Computed properties of ZnSiO3 (R-3c)

ZnSiO3 was derived from ZnCO3 (R-3c) by replacing C by Si.

Method
Structure relaxed by PBEsol in the program VASP. Also run on that structure: G0W0@PBEsol (VASP) and r2SCAN (VASP). Relaxed separately: the machine-learned potential MACE-MPA-0.

Computing times, on virtual CPUs of a shared server
Method | k-points | One run
PBEsol (VASP) | 7×7×7 | not given
r2SCAN (VASP) | 7×7×7 | not given
HSE06@PBE (GPAW) | 4×4×4 | 3.2 min on 4 CPUs
G0W0@PBEsol (VASP) | 3×3×3 | not given
MACE-MPA-0 | n/a | under 1 s on 1 CPU
One run is the wall time to compute the 10-atom cell from scratch, at fixed geometry with those k-points, plus any analysis of its bands, orbitals and charges, which differs between methods.

The G0W0@PBEsol k-mesh misses a band edge, which was reached by a step of 0.20 eV along the PBEsol bands.

Structure
The crystal is trigonal, R-3c (No. 167, hexagonal axes), with a = 5.028 Å, c = 14.530 Å. Its sites are Si 6a (0, 0, 1/4); O 18e (0, 0.6827, 1/4); Zn 6b (0, 0, 0). Zn has 6 O at 2.10 Å; Si has 3 O at 1.60 Å.

Properties
Property | Method and value
Band gap (eV) | PBEsol gives 2.40, G0W0@PBEsol gives 4.59, r2SCAN gives 3.14
Formation energy (eV/atom) | PBEsol gives −1.988, MACE-MPA-0 gives −2.053
Volume per atom (Å³) | PBEsol gives 10.60, MACE-MPA-0 gives 11.22
Mean static permittivity | PBEsol gives 28.6
Bulk modulus (GPa) | PBEsol gives 126, MACE-MPA-0 gives 106
Harmonic-mean electron mass (m_e) | PBEsol gives 0.310, r2SCAN gives 0.334
Harmonic-mean hole mass (m_e) | PBEsol gives 1.67, r2SCAN gives 1.70
Long-wavelength refractive index | PBEsol gives 1.98
Shear modulus (GPa) | PBEsol gives 42, MACE-MPA-0 gives 37
Debye temperature from elasticity (K) | PBEsol gives 466, MACE-MPA-0 gives 442

In PBEsol the gap is indirect; the valence edge is mainly O p and Zn d; the conduction edge is mainly O s and Zn s.

Stability
At 0 K, PBEsol finds no imaginary vibration at the zone centre.